Crystal record: YAs2P (Pm)

YAs2P was built from LaAs2P (Pm) by replacing La by Y.

Method
The geometry is from r2SCAN (VASP, 500 eV cutoff) under symmetry constraints. Values from PBEsol (VASP) and the machine-learned potential PET-OMat-S follow a separate relaxation.

Computing times, on virtual CPUs of a shared Intel Xeon server
Method | k-points | One run
r2SCAN (VASP) | 10×9×7 | not given
r2SCAN (GPAW) | 10×9×7 | 2.3 min on 8 CPUs
PBEsol (VASP) | 10×9×7 | not given
TASK (VASP) | 10×9×7 | not given
HSE06 (VASP) | 10×8×6 | not given
PET-OMat-S | n/a | under 1 s on 1 CPU
One run is the wall time to compute the 4-atom cell from scratch, at fixed geometry with those k-points, plus any analysis of its bands, orbitals and charges, which differs between methods. HSE06 (VASP) takes its exact exchange from every second k-point along each axis.

The formation energy's elemental references include orthorhombic P. The density of states is a broadened average over interpolated bands, and can be 20% or more from the value at the Fermi level itself.

Structure
The crystal is monoclinic (Pm). Its primitive cell in POSCAR format:
YAs2P
1.0
4.0006 0 0.0194
0 3.9184 0
-1.9105 0 5.3954
P As Y
1 2 1
Direct
0.4494 0.5 0.8802
0.7318 0 0.435
0.3483 0.5 0.4604
0.0025 0 0.003

Stability
At 0 K, PET-OMat-S finds no imaginary vibration in a supercell of 32 atoms.

Properties
Method | Formation energy (eV/atom) | Volume per atom (Å³) | Bulk modulus (GPa) | Density of states at E_F (states/eV per atom)
r2SCAN | −0.863 | 21.18 | n/a | 0.04
PBEsol | −0.776 | 20.29 | n/a | 0.10
PET-OMat-S | −0.739 | 21.30 | 68 | n/a

It has no band gap in r2SCAN, and the states at the Fermi level are mainly As p and P p.